Orthorhombic WVO4 from first principles

The starting structure is that of VO2 (P4_2/mnm), with 1/2 of the V replaced by W in one ordered arrangement.

How was it computed?
VASP relaxed the cell in PBE, with PBE PAW potentials (O, V_sv, W_sv), a 520 eV cutoff, Gaussian smearing of 0.1 eV. That geometry also served for rSCAN (VASP).

Computing times, on virtual CPUs of a shared server
Method | k-points | One run
PBE (VASP) | 11×3×7 | 3.4 min on 8 CPUs
rSCAN (VASP) | 11×3×7 | 8.9 min on 6 CPUs
One run is the wall time to compute the 12-atom cell from scratch, at fixed geometry with those k-points, plus any analysis of its bands, orbitals and charges, which differs between methods.

The density of states is a broadened average over interpolated bands, and can be 20% or more from the value at the Fermi level itself. PBE often misses the gap of magnetic compounds like this one. Bulk WVO4 was computed with parallel spins. At its relaxed geometry under PBE, one antiparallel start ends about 100 meV per magnetic atom higher, and no other order was tried.

Where are the atoms?
The crystal is orthorhombic (Pmn21). Its primitive cell in fractional coordinates:
a, b, c = 2.838, 9.545, 4.792 Å; α, β, γ = 90°, 90°, 90°
O 0 0.0188 0.7203
O 0 0.2335 0.2865
O 0.5 0.2733 0.7938
O 0.5 0.9812 0.2203
O 0 0.5201 0.6908
O 0 0.7267 0.2938
O 0.5 0.7665 0.7865
O 0.5 0.4799 0.1908
V 0 0.389 0.9965
V 0.5 0.611 0.4965
W 0 0.8641 0.0122
W 0.5 0.1359 0.5122

What does the calculation predict?
Formation energy (eV/atom): PBE gives −2.149
Spin moment per atom (μB): PBE gives 0.29, rSCAN gives 0.34
Volume per atom (Å³): PBE gives 10.82
Density of states within 0.4 eV of E_F (states/eV per atom): PBE gives 0.44, rSCAN gives 0.33

It has no band gap in PBE, and the states at the Fermi level are mainly V d and W d. The machine-learned potential PET-OMat-S has no result, as it relaxes the parent to another structure.